Relaxed structures: Hf2ZrTiO8

In Hf2ZrTiO8, a fraction x of the Hf atoms was replaced by Ge. Every composition used one cell of 12 atoms with 2 of these sites, and the atoms and the lattice relaxed.

Hf2ZrTiO8 (I-4), relaxed in PBEsol (VASP):
{"group": "I-4", "cell": {"a": 4.999, "c": 10.317}, "sites": [["Hf", "2a", 0, 0, 0], ["Hf", "2d", 0, 0.5, 0.75], ["O", "8g", 0.2068, 0.2902, 0.9051], ["O", "8g", 0.2236, 0.275, 0.1568], ["Ti", "2c", 0, 0.5, 0.25], ["Zr", "2b", 0, 0, 0.5]]}

Hf2ZrTiO8 (I-4), relaxed in SCAN (VASP):
{"group": "I-4", "cell": {"a": 5.001, "c": 10.371}, "sites": [["Hf", "2a", 0, 0, 0], ["Hf", "2d", 0, 0.5, 0.75], ["O", "8g", 0.204, 0.2871, 0.9065], ["O", "8g", 0.2206, 0.7307, 0.3414], ["Ti", "2c", 0, 0.5, 0.25], ["Zr", "2b", 0, 0, 0.5]]}

Hf2ZrTiO8 (I-4), relaxed in BLYP (SIESTA):
{"group": "I-4", "cell": {"a": 5.107, "c": 10.662}, "sites": [["Hf", "2a", 0, 0, 0], ["Hf", "2d", 0, 0.5, 0.75], ["O", "8g", 0.204, 0.2925, 0.909], ["O", "8g", 0.2235, 0.7248, 0.339], ["Ti", "2c", 0, 0.5, 0.25], ["Zr", "2b", 0, 0, 0.5]]}

HfGeZrTiO8 (I-4), relaxed in SCAN (VASP):
{"group": "I-4", "cell": {"a": 4.906, "c": 10.469}, "sites": [["Ge", "2a", 0, 0, 0], ["Hf", "2d", 0, 0.5, 0.75], ["O", "8g", 0.1826, 0.7798, 0.3336], ["O", "8g", 0.1835, 0.2544, 0.914], ["Ti", "2c", 0, 0.5, 0.25], ["Zr", "2b", 0, 0, 0.5]]}

HfGeZrTiO8 (I-4), relaxed in BLYP (SIESTA):
{"group": "I-4", "cell": {"a": 5.003, "c": 10.729}, "sites": [["Ge", "2a", 0, 0, 0], ["Hf", "2d", 0, 0.5, 0.75], ["O", "8g", 0.1796, 0.7789, 0.3326], ["O", "8g", 0.1823, 0.2579, 0.9151], ["Ti", "2c", 0, 0.5, 0.25], ["Zr", "2b", 0, 0, 0.5]]}
